Computed properties of MnNi3Al2 (P4/mmm)

The starting structure is that of NiAl (Pm-3m), with 1/3 of the Al replaced by Mn in one ordered arrangement.

Method
We optimised the atoms and lattice with plane-wave PBEsol in VASP, keeping the symmetry. We then ran r2SCAN (VASP) on the result. For comparison we relaxed it with the machine-learned potential PET-OMat-S.

Computing times, on virtual CPUs of a shared Intel Xeon server
Method | k-points | One run
PBEsol (VASP) | 12×12×4 | 3.3 min on 1 CPU
r2SCAN (VASP) | 12×12×4 | 12 min on 1 CPU
PET-OMat-S | n/a | under 1 s on 1 CPU
One run is the wall time to compute the 6-atom cell from scratch, at fixed geometry with those k-points, plus any analysis of its bands, orbitals and charges, which differs between methods.

The formation energy's elemental references include antiferromagnetic fcc Mn. The density of states is a broadened average over interpolated bands, and can be 20% or more from the value at the Fermi level itself. Bulk MnNi3Al2 was computed with parallel spins. At its relaxed geometry under PBEsol, one antiparallel start ends within 15 meV per magnetic atom, so the true order is left open. The k-mesh alone can make changes of about 3% in the density of states, so its trend here is hardly resolved.

Properties
Property | Method and value
Formation energy (eV/atom) | PBEsol gives −0.445, PET-OMat-S gives −0.458
Spin moment per atom (μB) | PBEsol gives 0.70, r2SCAN gives 0.76
Volume per atom (Å³) | PBEsol gives 11.76, PET-OMat-S gives 12.09
Bulk modulus (GPa) | PBEsol gives 171, PET-OMat-S gives 154
Density of states at E_F (states/eV per atom) | PBEsol gives 0.54, r2SCAN gives 0.49
Shear modulus (GPa) | PBEsol gives 62, PET-OMat-S gives 52

It has no band gap in PBEsol, and the states at the Fermi level are mainly Ni d and Mn d.

Stability
At 0 K, PBEsol finds no imaginary vibration at the zone centre.

Structure
data_MnNi3Al2
_symmetry_space_group_name_H-M 'P4/mmm'
_symmetry_Int_Tables_number 123
_cell_length_a 2.867
_cell_length_b 2.867
_cell_length_c 8.585
_cell_angle_alpha 90
_cell_angle_beta 90
_cell_angle_gamma 90
loop_
_atom_site_label
_atom_site_fract_x
_atom_site_fract_y
_atom_site_fract_z
Al1 0.5 0.5 0.1681
Mn1 0.5 0.5 0.5
Ni1 0 0 0
Ni2 0 0 0.3325